Relaxed structures: C5H4N2O3S2

In C5H4N2O3S2 at 2 GPa, every S atom was replaced by Se or Te. Each began in the structure of C5H4N2O3S2, and the atoms and the lattice relaxed at 2 GPa within its symmetry.

C5H4N2O3S2 (P-1), at 2 GPa, relaxed in rVV10 (our DFT code):
{"group": "P-1", "cell": {"a": 5.666, "b": 7.217, "c": 8.633, "alpha": 101.93, "beta": 102.99, "gamma": 103.45}, "sites": [["C", "2i", 0.0065, 0.2685, 0.6427], ["C", "2i", 0.0142, 0.5383, 0.265], ["C", "2i", 0.1111, 0.6567, 0.7575], ["C", "2i", 0.2316, 0.339, 0.0781], ["C", "2i", 0.3259, 0.7474, 0.6966], ["H", "2i", 0.1808, 0.1299, 0.4932], ["H", "2i", 0.2947, 0.3963, 0.5574], ["H", "2i", 0.3739, 0.037, 0.8359], ["H", "2i", 0.428, 0.9907, 0.2914], ["N", "2i", 0.1773, 0.2649, 0.5603], ["N", "2i", 0.4258, 0.9458, 0.7509], ["O", "2i", 0.1483, 0.8877, 0.3539], ["O", "2i", 0.36, 0.2865, 0.9899], ["O", "2i", 0.4099, 0.6465, 0.598], ["S", "2i", 0.0004, 0.1707, 0.1292], ["S", "2i", 0.2604, 0.5874, 0.1739]]}

C5H4N2O3Se2 (P-1), at 2 GPa, relaxed in HSE06+D3 (VASP):
{"group": "P-1", "cell": {"a": 5.835, "b": 7.322, "c": 8.88, "alpha": 102.35, "beta": 101.07, "gamma": 104.53}, "sites": [["C", "2i", 0.0083, 0.2673, 0.6383], ["C", "2i", 0.0089, 0.5417, 0.2709], ["C", "2i", 0.1128, 0.6485, 0.7484], ["C", "2i", 0.2386, 0.3395, 0.0786], ["C", "2i", 0.3239, 0.735, 0.6875], ["H", "2i", 0.1772, 0.1294, 0.4947], ["H", "2i", 0.2908, 0.3902, 0.5544], ["H", "2i", 0.3888, 0.0176, 0.8299], ["H", "2i", 0.4305, 0.0098, 0.3016], ["N", "2i", 0.1752, 0.262, 0.5589], ["N", "2i", 0.4294, 0.929, 0.7421], ["O", "2i", 0.1476, 0.8845, 0.3593], ["O", "2i", 0.3616, 0.2863, 0.9927], ["O", "2i", 0.3985, 0.635, 0.5889], ["Se", "2i", 0.0029, 0.1611, 0.14], ["Se", "2i", 0.2682, 0.6028, 0.1754]]}

C5H4N2O3Se2 (P-1), at 2 GPa, relaxed in rVV10 (our DFT code):
{"group": "P-1", "cell": {"a": 5.846, "b": 7.337, "c": 8.805, "alpha": 101.66, "beta": 102.1, "gamma": 104.15}, "sites": [["C", "2i", 0.0079, 0.542, 0.2709], ["C", "2i", 0.0098, 0.2676, 0.6394], ["C", "2i", 0.1138, 0.6487, 0.7474], ["C", "2i", 0.2412, 0.3381, 0.0758], ["C", "2i", 0.3247, 0.7352, 0.6867], ["H", "2i", 0.1796, 0.127, 0.4963], ["H", "2i", 0.2953, 0.389, 0.5551], ["H", "2i", 0.3911, 0.0194, 0.8308], ["H", "2i", 0.4284, 0.0082, 0.3027], ["N", "2i", 0.1796, 0.261, 0.561], ["N", "2i", 0.4314, 0.9305, 0.7418], ["O", "2i", 0.1477, 0.8858, 0.3597], ["O", "2i", 0.3627, 0.2845, 0.9885], ["O", "2i", 0.4017, 0.636, 0.5875], ["Se", "2i", 0.0078, 0.1574, 0.1442], ["Se", "2i", 0.2715, 0.6052, 0.1749]]}

C5H4N2O3Se2 (P-1), at 2 GPa, relaxed in r2SCAN+D3(BJ) (our DFT code):
{"group": "P-1", "cell": {"a": 5.804, "b": 7.305, "c": 8.784, "alpha": 101.72, "beta": 102.29, "gamma": 104.23}, "sites": [["C", "2i", 0.008, 0.2675, 0.6379], ["C", "2i", 0.0081, 0.5418, 0.2711], ["C", "2i", 0.1154, 0.649, 0.7486], ["C", "2i", 0.2384, 0.3391, 0.0774], ["C", "2i", 0.3265, 0.7354, 0.6877], ["H", "2i", 0.1763, 0.1294, 0.4944], ["H", "2i", 0.2916, 0.3906, 0.5541], ["H", "2i", 0.392, 0.019, 0.8301], ["H", "2i", 0.4274, 0.009, 0.3017], ["N", "2i", 0.1757, 0.2625, 0.5585], ["N", "2i", 0.4324, 0.9303, 0.7421], ["O", "2i", 0.1476, 0.8849, 0.3606], ["O", "2i", 0.3604, 0.2867, 0.9914], ["O", "2i", 0.4021, 0.6363, 0.5895], ["Se", "2i", 0.0016, 0.1597, 0.1406], ["Se", "2i", 0.2698, 0.6034, 0.1768]]}

C5H4N2O3Te2 (P-1), at 2 GPa, relaxed in HSE06+D3 (VASP):
{"group": "P-1", "cell": {"a": 6.341, "b": 7.7, "c": 8.773, "alpha": 102.06, "beta": 98.34, "gamma": 108.59}, "sites": [["C", "2i", 0.0015, 0.4509, 0.7209], ["C", "2i", 0.015, 0.2663, 0.6353], ["C", "2i", 0.1285, 0.6349, 0.739], ["C", "2i", 0.2442, 0.3481, 0.0797], ["C", "2i", 0.3374, 0.7135, 0.6793], ["H", "2i", 0.1807, 0.1298, 0.5068], ["H", "2i", 0.2981, 0.3818, 0.5561], ["H", "2i", 0.4022, 0.0413, 0.3017], ["H", "2i", 0.4389, 0.9786, 0.8408], ["N", "2i", 0.1837, 0.2592, 0.5667], ["N", "2i", 0.4614, 0.8992, 0.7423], ["O", "2i", 0.1466, 0.8819, 0.3678], ["O", "2i", 0.3624, 0.2968, 0.9971], ["O", "2i", 0.3951, 0.618, 0.5733], ["Te", "2i", 0.0155, 0.8478, 0.8473], ["Te", "2i", 0.284, 0.6311, 0.1822]]}

C5H4N2O3Te2 (P-1), at 2 GPa, relaxed in rVV10 (our DFT code):
{"group": "P-1", "cell": {"a": 6.398, "b": 7.712, "c": 8.633, "alpha": 100.78, "beta": 99.15, "gamma": 108.7}, "sites": [["C", "2i", 0.004, 0.4499, 0.7204], ["C", "2i", 0.0163, 0.266, 0.6359], ["C", "2i", 0.1336, 0.6344, 0.7383], ["C", "2i", 0.244, 0.3479, 0.0784], ["C", "2i", 0.342, 0.7127, 0.6784], ["H", "2i", 0.1841, 0.1272, 0.5119], ["H", "2i", 0.3054, 0.3796, 0.5592], ["H", "2i", 0.3931, 0.0413, 0.3018], ["H", "2i", 0.4535, 0.9753, 0.8466], ["N", "2i", 0.1899, 0.2576, 0.5723], ["N", "2i", 0.4692, 0.8992, 0.7425], ["O", "2i", 0.1495, 0.8839, 0.3723], ["O", "2i", 0.3613, 0.2968, 0.9953], ["O", "2i", 0.3984, 0.6184, 0.5698], ["Te", "2i", 0.0208, 0.8524, 0.8438], ["Te", "2i", 0.2873, 0.6342, 0.1832]]}

C5H4N2O3Te2 (P-1), at 2 GPa, relaxed in r2SCAN+D3(BJ) (our DFT code):
{"group": "P-1", "cell": {"a": 6.332, "b": 7.668, "c": 8.659, "alpha": 101.14, "beta": 99.35, "gamma": 108.4}, "sites": [["C", "2i", 0.0031, 0.4521, 0.72], ["C", "2i", 0.0151, 0.2676, 0.6343], ["C", "2i", 0.1325, 0.6369, 0.7392], ["C", "2i", 0.2431, 0.3468, 0.0796], ["C", "2i", 0.3421, 0.7148, 0.6802], ["H", "2i", 0.182, 0.1301, 0.5094], ["H", "2i", 0.3021, 0.3824, 0.5583], ["H", "2i", 0.3959, 0.0404, 0.301], ["H", "2i", 0.4476, 0.9797, 0.8432], ["N", "2i", 0.1868, 0.26, 0.569], ["N", "2i", 0.4669, 0.9013, 0.7428], ["O", "2i", 0.1486, 0.8809, 0.3723], ["O", "2i", 0.3614, 0.2972, 0.9974], ["O", "2i", 0.4005, 0.6198, 0.5748], ["Te", "2i", 0.0198, 0.8519, 0.8465], ["Te", "2i", 0.2846, 0.6305, 0.1845]]}

C5H4N2O3Te2 (P-1), at 2 GPa, relaxed in r2SCAN+rVV10 (our DFT code):
{"group": "P-1", "cell": {"a": 6.31, "b": 7.656, "c": 8.641, "alpha": 101.04, "beta": 99.67, "gamma": 108.19}, "sites": [["C", "2i", 0.0038, 0.4529, 0.7204], ["C", "2i", 0.0154, 0.2682, 0.6344], ["C", "2i", 0.1331, 0.6377, 0.7394], ["C", "2i", 0.2432, 0.3463, 0.079], ["C", "2i", 0.3422, 0.7156, 0.6799], ["H", "2i", 0.1824, 0.1298, 0.5094], ["H", "2i", 0.3026, 0.3824, 0.5579], ["H", "2i", 0.3963, 0.0393, 0.3024], ["H", "2i", 0.4483, 0.9813, 0.843], ["N", "2i", 0.1871, 0.2601, 0.5688], ["N", "2i", 0.467, 0.9023, 0.7422], ["O", "2i", 0.149, 0.8802, 0.3723], ["O", "2i", 0.3618, 0.2968, 0.9967], ["O", "2i", 0.4004, 0.6201, 0.5744], ["Te", "2i", 0.0191, 0.8528, 0.8464], ["Te", "2i", 0.2837, 0.6301, 0.1838]]}
